Relaxed structures: Ni2Ge

Biaxial strain was applied to Ni2Ge in the (001) plane. Positive strain is tensile. The atoms and the rest of the lattice relaxed, so that the only stress is the imposed one.

Ni2Ge (P4/nmm), -2% biaxial strain in the (001) plane, relaxed in r2SCAN (VASP):
{"group": "P4/nmm", "origin": 2, "cell": {"a": 3.42, "c": 6.065}, "sites": [["Ge", "2c", 0.25, 0.25, 0.2659], ["Ni", "2a", 0.25, 0.75, 0], ["Ni", "2c", 0.25, 0.25, 0.6456]]}

Ni2Ge (P4/nmm), -2% biaxial strain in the (001) plane, relaxed in PBEsol (VASP):
{"group": "P4/nmm", "origin": 2, "cell": {"a": 3.405, "c": 6.061}, "sites": [["Ge", "2c", 0.25, 0.25, 0.267], ["Ni", "2a", 0.25, 0.75, 0], ["Ni", "2c", 0.25, 0.25, 0.6463]]}

Ni2Ge (P4/nmm), -1% biaxial strain in the (001) plane, relaxed in r2SCAN (VASP):
{"group": "P4/nmm", "origin": 2, "cell": {"a": 3.455, "c": 6.013}, "sites": [["Ge", "2c", 0.25, 0.25, 0.266], ["Ni", "2a", 0.25, 0.75, 0], ["Ni", "2c", 0.25, 0.25, 0.6486]]}

Ni2Ge (P4/nmm), -1% biaxial strain in the (001) plane, relaxed in PBEsol (VASP):
{"group": "P4/nmm", "origin": 2, "cell": {"a": 3.44, "c": 6.007}, "sites": [["Ge", "2c", 0.25, 0.25, 0.2673], ["Ni", "2a", 0.25, 0.75, 0], ["Ni", "2c", 0.25, 0.25, 0.6497]]}

Ni2Ge (P4/nmm), +1% biaxial strain in the (001) plane, relaxed in r2SCAN (VASP):
{"group": "P4/nmm", "origin": 2, "cell": {"a": 3.525, "c": 5.913}, "sites": [["Ge", "2c", 0.25, 0.25, 0.2658], ["Ni", "2a", 0.25, 0.75, 0], ["Ni", "2c", 0.25, 0.25, 0.654]]}

Ni2Ge (P4/nmm), +1% biaxial strain in the (001) plane, relaxed in PBEsol (VASP):
{"group": "P4/nmm", "origin": 2, "cell": {"a": 3.509, "c": 5.905}, "sites": [["Ge", "2c", 0.25, 0.25, 0.2676], ["Ni", "2a", 0.25, 0.75, 0], ["Ni", "2c", 0.25, 0.25, 0.656]]}

Ni2Ge (P4/nmm), +2% biaxial strain in the (001) plane, relaxed in r2SCAN (VASP):
{"group": "P4/nmm", "origin": 2, "cell": {"a": 3.559, "c": 5.865}, "sites": [["Ge", "2c", 0.25, 0.25, 0.2655], ["Ni", "2a", 0.25, 0.75, 0], ["Ni", "2c", 0.25, 0.25, 0.6567]]}

Ni2Ge (P4/nmm), +2% biaxial strain in the (001) plane, relaxed in PBEsol (VASP):
{"group": "P4/nmm", "origin": 2, "cell": {"a": 3.544, "c": 5.857}, "sites": [["Ge", "2c", 0.25, 0.25, 0.2676], ["Ni", "2a", 0.25, 0.75, 0], ["Ni", "2c", 0.25, 0.25, 0.6589]]}

Ni2Ge (P4/nmm), +2% biaxial strain in the (001) plane, other dimensions held, relaxed in r2SCAN (VASP):
{"group": "P4/nmm", "origin": 2, "cell": {"a": 3.559, "c": 5.962}, "sites": [["Ge", "2c", 0.25, 0.25, 0.2646], ["Ni", "2a", 0.25, 0.75, 0], ["Ni", "2c", 0.25, 0.25, 0.6535]]}

Ni2Ge (P4/nmm), +2% biaxial strain in the (001) plane, other dimensions held, relaxed in PBEsol (VASP):
{"group": "P4/nmm", "origin": 2, "cell": {"a": 3.544, "c": 5.955}, "sites": [["Ge", "2c", 0.25, 0.25, 0.2665], ["Ni", "2a", 0.25, 0.75, 0], ["Ni", "2c", 0.25, 0.25, 0.6555]]}
